Relaxed structures: MnCuZn6

One point defect at a time was put into MnCuZn6: Cu vacancy; Mn-on-Cu antisite. The perfect cell has 32 atoms. Its lattice was held, and the atoms relaxed.

MnCuZn6 (P4/mmm), spin-polarized, relaxed in r2SCAN:
{"group": "P4/mmm", "cell": {"a": 3.937, "c": 6.978}, "sites": [["Cu", "1b", 0, 0, 0.5], ["Mn", "1a", 0, 0, 0], ["Zn", "1c", 0.5, 0.5, 0], ["Zn", "1d", 0.5, 0.5, 0.5], ["Zn", "4i", 0, 0.5, 0.2569]]}

MnCuZn6 (P4/mmm), spin-polarized, relaxed in PBEsol:
{"group": "P4/mmm", "cell": {"a": 3.871, "c": 6.997}, "sites": [["Cu", "1b", 0, 0, 0.5], ["Mn", "1a", 0, 0, 0], ["Zn", "1c", 0.5, 0.5, 0], ["Zn", "1d", 0.5, 0.5, 0.5], ["Zn", "4i", 0, 0.5, 0.2526]]}

A neutral Cu vacancy in MnCuZn6 (P4/mmm), 32-atom cell, spin-polarized, relaxed in r2SCAN:
{"group": "I4/mmm", "cell": {"a": 7.873, "c": 13.957}, "sites": [["Cu", "2b", 0, 0, 0.5], ["Cu", "4c", 0, 0.5, 0], ["Mn", "4d", 0, 0.5, 0.25], ["Mn", "4e", 0, 0, 0.2478], ["Zn", "8f", 0.25, 0.25, 0.25], ["Zn", "8h", 0.2445, 0.2445, 0.5], ["Zn", "16n", 0, 0.2434, 0.1163], ["Zn", "16n", 0, 0.2501, 0.3764]]}

A neutral Cu vacancy in MnCuZn6 (P4/mmm), 32-atom cell, spin-polarized, relaxed in PBEsol:
{"group": "I4/mmm", "cell": {"a": 7.743, "c": 13.995}, "sites": [["Cu", "2b", 0, 0, 0.5], ["Cu", "4c", 0, 0.5, 0], ["Mn", "4d", 0, 0.5, 0.25], ["Mn", "4e", 0, 0, 0.2482], ["Zn", "8f", 0.25, 0.25, 0.25], ["Zn", "8h", 0.2456, 0.2456, 0.5], ["Zn", "16n", 0, 0.2443, 0.1199], ["Zn", "16n", 0, 0.2509, 0.3746]]}

A neutral Mn-on-Cu antisite in MnCuZn6 (P4/mmm), 32-atom cell, spin-polarized, relaxed in r2SCAN:
{"group": "I4/mmm", "cell": {"a": 7.873, "c": 13.957}, "sites": [["Cu", "2b", 0, 0, 0.5], ["Cu", "4c", 0, 0.5, 0], ["Mn", "2a", 0, 0, 0], ["Mn", "4d", 0, 0.5, 0.25], ["Mn", "4e", 0, 0, 0.2452], ["Zn", "8f", 0.25, 0.25, 0.25], ["Zn", "8h", 0.2496, 0.2496, 0.5], ["Zn", "16n", 0, 0.2489, 0.377], ["Zn", "16n", 0, 0.2552, 0.1221]]}

A neutral Mn-on-Cu antisite in MnCuZn6 (P4/mmm), 32-atom cell, spin-polarized, relaxed in PBEsol:
{"group": "I4/mmm", "cell": {"a": 7.743, "c": 13.995}, "sites": [["Cu", "2b", 0, 0, 0.5], ["Cu", "4c", 0, 0.5, 0], ["Mn", "2a", 0, 0, 0], ["Mn", "4d", 0, 0.5, 0.25], ["Mn", "4e", 0, 0, 0.249], ["Zn", "8f", 0.25, 0.25, 0.25], ["Zn", "8h", 0.2473, 0.2473, 0], ["Zn", "16n", 0, 0.2502, 0.3757], ["Zn", "16n", 0, 0.2517, 0.1241]]}
